Relaxed structures: Ta2Co

Biaxial strain was applied to Ta2Co in the (110) plane. Positive strain is tensile. The atoms and the rest of the lattice relaxed, so that the only stress is the imposed one.

Ta2Co (I4/mcm), -2% biaxial strain in the (110) plane, relaxed in r2SCAN (VASP):
{"group": "Fmmm", "cell": {"a": 4.868, "b": 8.432, "c": 8.801}, "sites": [["Co", "8f", 0.25, 0.25, 0.25], ["Ta", "8h", 0, 0.162, 0], ["Ta", "8i", 0, 0, 0.3402]]}

Ta2Co (I4/mcm), -2% biaxial strain in the (110) plane, relaxed in PBEsol (VASP):
{"group": "Fmmm", "cell": {"a": 4.821, "b": 8.397, "c": 8.761}, "sites": [["Co", "8f", 0.25, 0.25, 0.25], ["Ta", "8h", 0, 0.1616, 0], ["Ta", "8i", 0, 0, 0.3406]]}

Ta2Co (I4/mcm), -1% biaxial strain in the (110) plane, relaxed in r2SCAN (VASP):
{"group": "Fmmm", "cell": {"a": 4.918, "b": 8.518, "c": 8.701}, "sites": [["Co", "8f", 0.25, 0.25, 0.25], ["Ta", "8h", 0, 0.1617, 0.5], ["Ta", "8i", 0, 0, 0.1606]]}

Ta2Co (I4/mcm), -1% biaxial strain in the (110) plane, relaxed in PBEsol (VASP):
{"group": "Fmmm", "cell": {"a": 4.87, "b": 8.482, "c": 8.663}, "sites": [["Co", "8f", 0.25, 0.25, 0.25], ["Ta", "8h", 0, 0.1613, 0], ["Ta", "8i", 0, 0, 0.3398]]}

Ta2Co (I4/mcm), +1% biaxial strain in the (110) plane, relaxed in r2SCAN (VASP):
{"group": "Fmmm", "cell": {"a": 5.017, "b": 8.508, "c": 8.69}, "sites": [["Co", "8f", 0.25, 0.25, 0.25], ["Ta", "8h", 0, 0.1623, 0.5], ["Ta", "8i", 0, 0, 0.1611]]}

Ta2Co (I4/mcm), +1% biaxial strain in the (110) plane, relaxed in PBEsol (VASP):
{"group": "Fmmm", "cell": {"a": 4.969, "b": 8.474, "c": 8.654}, "sites": [["Co", "8f", 0.25, 0.25, 0.25], ["Ta", "8h", 0, 0.1618, 0], ["Ta", "8i", 0, 0, 0.3394]]}

Ta2Co (I4/mcm), +2% biaxial strain in the (110) plane, relaxed in r2SCAN (VASP):
{"group": "Fmmm", "cell": {"a": 5.067, "b": 8.408, "c": 8.776}, "sites": [["Co", "8f", 0.25, 0.25, 0.25], ["Ta", "8h", 0, 0.163, 0.5], ["Ta", "8i", 0, 0, 0.1607]]}

Ta2Co (I4/mcm), +2% biaxial strain in the (110) plane, relaxed in PBEsol (VASP):
{"group": "Fmmm", "cell": {"a": 5.018, "b": 8.379, "c": 8.739}, "sites": [["Co", "8f", 0.25, 0.25, 0.25], ["Ta", "8h", 0, 0.1625, 0.5], ["Ta", "8i", 0, 0, 0.1603]]}

Ta2Co (I4/mcm), +2% biaxial strain in the (110) plane, other dimensions held, relaxed in r2SCAN (VASP):
{"group": "Fmmm", "cell": {"a": 5.067, "b": 8.604, "c": 8.776}, "sites": [["Co", "8f", 0.25, 0.25, 0.25], ["Ta", "8h", 0, 0.1627, 0.5], ["Ta", "8i", 0, 0, 0.1615]]}

Ta2Co (I4/mcm), +2% biaxial strain in the (110) plane, other dimensions held, relaxed in PBEsol (VASP):
{"group": "Fmmm", "cell": {"a": 5.018, "b": 8.568, "c": 8.739}, "sites": [["Co", "8f", 0.25, 0.25, 0.25], ["Ta", "8h", 0, 0.1622, 0.5], ["Ta", "8i", 0, 0, 0.1611]]}
